Computed properties of YPt2SnP (P4/nmm)

This crystal was derived from YPt2InSb (P4/nmm; itself made from LaPt2Si2 by substitution) by replacing Sb by P, then replacing In by Sn.

Method
PBEsol: plane-wave DFT (VASP), gave the structure
PET-MAD-S 1.6: machine-learned potential, relaxed for itself
PBE: plane-wave DFT (our DFT code), relaxed for itself

Computing times, on virtual CPUs of a shared Intel Xeon (Granite Rapids) server
Method | k-points | One run
PBEsol (VASP) | 8×8×3 | not given
PBE (our DFT code) | 8×8×3 | 25 s on 1 CPU
r2SCAN (our DFT code) | 8×8×3 | 48 s on 1 CPU
PET-MAD-S 1.6 | n/a | under 1 s on 1 CPU
One run is the wall time to compute the 10-atom cell from scratch, at fixed geometry with those k-points, plus any analysis of its bands, orbitals and charges, which differs between methods.

A machine-learned potential finds that this structure, once disturbed, distorts and gains at least 16 meV per atom. The density of states is a broadened average over interpolated bands, and can be 20% or more from the value at the Fermi level itself. The formation energy's elemental references include orthorhombic P.

Properties
Method | Formation energy (eV/atom) | Volume per atom (Å³) | Density of states at E_F (states/eV per atom)
PBEsol | −0.887 | 19.16 | 0.43
PET-MAD-S 1.6 | −0.899 | 19.55 | n/a
PBE | −0.839 | 19.90 | 0.44

It has no band gap in PBEsol.

Stability
At 0 K, PET-MAD-S 1.6 finds it unstable, with imaginary vibration at the zone centre (down to 38i cm⁻¹).

Structure
The crystal is tetragonal (P4/nmm). Its primitive cell in POSCAR format:
YPt2SnP
1.0
4.3953 0 0
0 4.3953 0
0 0 9.9164
Y Sn P Pt
2 2 2 4
Direct
0 0.5 0.2696
0.5 0 0.7304
0 0.5 0.8537
0.5 0 0.1463
0 0 0.5
0.5 0.5 0.5
0 0 0
0.5 0.5 0
0 0.5 0.5924
0.5 0 0.4076